Computed properties of PdPtTe2 (P21/m)

The starting structure is that of PtTe (R-3m), with 1/2 of the Pt replaced by Pd in one ordered arrangement.

How was it computed?
Structure relaxed by PBEsol in the program VASP. Relaxed separately: the machine-learned potential PET-OMat-S.

Computing times, on virtual CPUs of a shared server
Method | k-points | One run
PBEsol (VASP) | 6×9×6 | 3.8 min on 2 CPUs
PET-OMat-S | n/a | under 1 s on 1 CPU
One run is the wall time to compute the 8-atom cell from scratch, at fixed geometry with those k-points, plus any analysis of its bands, orbitals and charges, which differs between methods.

The density of states is a broadened average over interpolated bands, and can be 20% or more from the value at the Fermi level itself.

What does the calculation predict?
Property | Method and value
Formation energy (eV/atom) | PBEsol gives −0.321, PET-OMat-S gives −0.324
Volume per atom (Å³) | PBEsol gives 22.24, PET-OMat-S gives 23.76
Bulk modulus (GPa) | PET-OMat-S gives 46
Density of states at E_F (states/eV per atom) | PBEsol gives 0.52

It has no band gap in PBEsol. In Quantum ESPRESSO, PBEsol gives a formation energy of −0.262 eV/atom.

What is known of its stability?
At 0 K, PET-OMat-S finds no imaginary vibration in a supercell of 16 atoms.

Where are the atoms?
The crystal is monoclinic (P21/m). Its primitive cell in fractional coordinates:
a, b, c = 6.902, 3.97, 6.885 Å; α, β, γ = 90°, 109.46°, 90°
Pd 0.3796 0.75 0.8939
Pd 0.6204 0.25 0.1061
Te 0.6497 0.75 0.7049
Te 0.8489 0.75 0.2966
Te 0.1511 0.25 0.7034
Te 0.3503 0.25 0.2951
Pt 0.1191 0.75 0.1103
Pt 0.8809 0.25 0.8897